Relaxed structures: RbNaCdF6

Shear strain was applied to RbNaCdF6 between [11-20] and [0001]. The strain is the decrease of the right angle between them, in hundredths of a radian. Only the atoms relaxed in the strained cells.

RbNaCdF6 (P312), relaxed in LDA (GPAW):
{"group": "P312", "cell": {"a": 5.675, "c": 5.552}, "sites": [["Cd", "1f", "2/3", "1/3", 0.5], ["F", "6l", 0.3836, 0.0296, 0.7036], ["Na", "1d", "1/3", "2/3", 0.5], ["Rb", "1a", 0, 0, 0]]}

RbNaCdF6 (P312), relaxed in SCAN+rVV10 (VASP):
{"group": "P312", "cell": {"a": 5.74, "c": 5.784}, "sites": [["Cd", "1f", "2/3", "1/3", 0.5], ["F", "6l", 0.3835, 0.0245, 0.701], ["Na", "1d", "1/3", "2/3", 0.5], ["Rb", "1a", 0, 0, 0]]}

RbNaCdF6 (P312), relaxed in HSEsol (our DFT code):
{"group": "P312", "cell": {"a": 5.788, "c": 5.808}, "sites": [["Cd", "1f", "2/3", "1/3", 0.5], ["F", "6l", 0.3878, 0.0335, 0.696], ["Na", "1d", "1/3", "2/3", 0.5], ["Rb", "1a", 0, 0, 0]]}

RbNaCdF6 (P312), +1.5% shear strain between [11-20] and [0001], relaxed in r2SCAN (our DFT code) (doubtful: two programs disagree under PBEsol):
{"group": "C2", "cell": {"a": 5.799, "b": 10.044, "c": 5.87, "beta": 90.86}, "sites": [["Cd", "2b", 0, 0.6665, 0.5], ["F", "4c", 0.127, 0.5151, 0.3032], ["F", "4c", 0.1604, 0.8069, 0.3037], ["F", "4c", 0.2052, 0.1782, 0.3033], ["Na", "2b", 0, 0.3334, 0.5], ["Rb", "2a", 0, 0.9999, 0]]}

RbNaCdF6 (P312), +1.5% shear strain between [11-20] and [0001], relaxed in PBEsol (our DFT code) (doubtful: two programs disagree under PBEsol):
{"group": "C2", "cell": {"a": 5.837, "b": 10.11, "c": 5.81, "beta": 90.86}, "sites": [["Cd", "2b", 0, 0.6665, 0.5], ["F", "4c", 0.1277, 0.5164, 0.3019], ["F", "4c", 0.1581, 0.8066, 0.3022], ["F", "4c", 0.2069, 0.1772, 0.3017], ["Na", "2b", 0, 0.3334, 0.5], ["Rb", "2a", 0, 0.9998, 0]]}

RbNaCdF6 (P312), +1.5% shear strain between [11-20] and [0001], relaxed in SCAN+rVV10 (VASP):
{"group": "C2", "cell": {"a": 5.742, "b": 9.946, "c": 5.782, "beta": 90.86}, "sites": [["Cd", "2b", 0, 0.6664, 0.5], ["F", "4c", 0.1268, 0.5124, 0.2986], ["F", "4c", 0.1646, 0.8077, 0.2993], ["F", "4c", 0.2012, 0.1798, 0.2993], ["Na", "2b", 0, 0.334, 0.5], ["Rb", "2a", 0, 0.9998, 0]]}

RbNaCdF6 (P312), +1.5% shear strain between [11-20] and [0001], relaxed in HSEsol (our DFT code) (doubtful: the cells may differ in a second way, such as a distortion that only some of them made, so their differences needn't come from the stated change):
{"group": "C2", "cell": {"a": 5.787, "b": 10.024, "c": 5.81, "beta": 90.86}, "sites": [["Cd", "2b", 0, 0.6631, 0.5], ["F", "4c", 0.1222, 0.5213, 0.3132], ["F", "4c", 0.1414, 0.7988, 0.3125], ["F", "4c", 0.1904, 0.1826, 0.2883], ["Na", "2b", 0, 0.3208, 0.5], ["Rb", "2a", 0, 0.0106, 0]]}

RbNaCdF6 (P312), +3% shear strain between [11-20] and [0001], relaxed in r2SCAN (our DFT code) (doubtful: two programs disagree under PBEsol):
{"group": "C2", "cell": {"a": 5.8, "b": 10.044, "c": 5.871, "beta": 91.72}, "sites": [["Cd", "2b", 0, 0.6664, 0.5], ["F", "4c", 0.1248, 0.5151, 0.3031], ["F", "4c", 0.1578, 0.8066, 0.3039], ["F", "4c", 0.2024, 0.1785, 0.3031], ["Na", "2b", 0, 0.3335, 0.5], ["Rb", "2a", 0, 0.9997, 0]]}

RbNaCdF6 (P312), +3% shear strain between [11-20] and [0001], relaxed in PBEsol (our DFT code) (doubtful: two programs disagree under PBEsol):
{"group": "C2", "cell": {"a": 5.837, "b": 10.11, "c": 5.811, "beta": 91.72}, "sites": [["Cd", "2b", 0, 0.6664, 0.5], ["F", "4c", 0.1253, 0.5165, 0.3018], ["F", "4c", 0.1556, 0.8064, 0.3025], ["F", "4c", 0.2042, 0.1774, 0.3013], ["Na", "2b", 0, 0.3334, 0.5], ["Rb", "2a", 0, 0.9997, 0]]}

RbNaCdF6 (P312), +3% shear strain between [11-20] and [0001], relaxed in SCAN+rVV10 (VASP):
{"group": "C2", "cell": {"a": 5.743, "b": 9.946, "c": 5.783, "beta": 91.72}, "sites": [["Cd", "2b", 0, 0.6661, 0.5], ["F", "4c", 0.1247, 0.5124, 0.2982], ["F", "4c", 0.1621, 0.8074, 0.2994], ["F", "4c", 0.1984, 0.1802, 0.2992], ["Na", "2b", 0, 0.3341, 0.5], ["Rb", "2a", 0, 0.9997, 0]]}

RbNaCdF6 (P312), +3% shear strain between [11-20] and [0001], relaxed in HSEsol (our DFT code) (doubtful: the cells may differ in a second way, such as a distortion that only some of them made, so their differences needn't come from the stated change):
{"group": "C2", "cell": {"a": 5.788, "b": 10.024, "c": 5.811, "beta": 91.72}, "sites": [["Cd", "2b", 0, 0.6632, 0.5], ["F", "4c", 0.1193, 0.5214, 0.3128], ["F", "4c", 0.1388, 0.7989, 0.3123], ["F", "4c", 0.1872, 0.183, 0.2886], ["Na", "2b", 0, 0.3208, 0.5], ["Rb", "2a", 0, 0.0095, 0]]}

RbNaCdF6 (P312), +4.5% shear strain between [11-20] and [0001], relaxed in r2SCAN (our DFT code) (doubtful: two programs disagree under PBEsol):
{"group": "C2", "cell": {"a": 5.8, "b": 10.044, "c": 5.872, "beta": 92.58}, "sites": [["Cd", "2b", 0, 0.6662, 0.5], ["F", "4c", 0.1223, 0.5152, 0.3028], ["F", "4c", 0.1552, 0.8064, 0.3041], ["F", "4c", 0.1996, 0.1788, 0.3029], ["Na", "2b", 0, 0.3335, 0.5], ["Rb", "2a", 0, 0.9995, 0]]}

RbNaCdF6 (P312), +4.5% shear strain between [11-20] and [0001], relaxed in PBEsol (our DFT code) (doubtful: two programs disagree under PBEsol):
{"group": "C2", "cell": {"a": 5.838, "b": 10.11, "c": 5.812, "beta": 92.58}, "sites": [["Cd", "2b", 0, 0.6663, 0.5], ["F", "4c", 0.1227, 0.5165, 0.3016], ["F", "4c", 0.1531, 0.8062, 0.3028], ["F", "4c", 0.2014, 0.1777, 0.301], ["Na", "2b", 0, 0.3334, 0.5], ["Rb", "2a", 0, 0.9994, 0]]}

RbNaCdF6 (P312), +4.5% shear strain between [11-20] and [0001], relaxed in LDA (GPAW):
{"group": "C2", "cell": {"a": 5.677, "b": 9.83, "c": 5.553, "beta": 92.58}, "sites": [["Cd", "2b", 0, 0.666, 0.5], ["F", "4c", 0.1264, 0.515, 0.2962], ["F", "4c", 0.1549, 0.8071, 0.297], ["F", "4c", 0.1989, 0.1784, 0.2955], ["Na", "2b", 0, 0.3338, 0.5], ["Rb", "2a", 0, 0.9993, 0]]}

RbNaCdF6 (P312), +4.5% shear strain between [11-20] and [0001], relaxed in SCAN+rVV10 (VASP):
{"group": "C2", "cell": {"a": 5.744, "b": 9.946, "c": 5.783, "beta": 92.58}, "sites": [["Cd", "2b", 0, 0.6658, 0.5], ["F", "4c", 0.1224, 0.5125, 0.2977], ["F", "4c", 0.1595, 0.807, 0.2996], ["F", "4c", 0.1955, 0.1806, 0.2992], ["Na", "2b", 0, 0.3346, 0.5], ["Rb", "2a", 0, 0.9994, 0]]}

RbNaCdF6 (P312), +4.5% shear strain between [11-20] and [0001], relaxed in HSEsol (our DFT code) (doubtful: the cells may differ in a second way, such as a distortion that only some of them made, so their differences needn't come from the stated change):
{"group": "C2", "cell": {"a": 5.789, "b": 10.024, "c": 5.812, "beta": 92.58}, "sites": [["Cd", "2b", 0, 0.6632, 0.5], ["F", "4c", 0.1169, 0.5216, 0.3128], ["F", "4c", 0.1363, 0.7987, 0.3124], ["F", "4c", 0.1845, 0.1834, 0.2881], ["Na", "2b", 0, 0.3209, 0.5], ["Rb", "2a", 0, 0.0084, 0]]}

RbNaCdF6 (P312), +4.5% shear strain between [11-20] and [0001], relaxed in HSE06 (our DFT code) (doubtful: the cells may differ in a second way, such as a distortion that only some of them made, so their differences needn't come from the stated change):
{"group": "C2", "cell": {"a": 5.867, "b": 10.159, "c": 5.915, "beta": 92.58}, "sites": [["Cd", "2b", 0, 0.6633, 0.5], ["F", "4c", 0.1157, 0.5212, 0.3131], ["F", "4c", 0.1382, 0.7986, 0.3133], ["F", "4c", 0.1859, 0.1835, 0.2905], ["Na", "2b", 0, 0.3214, 0.5], ["Rb", "2a", 0, 0.0087, 0]]}
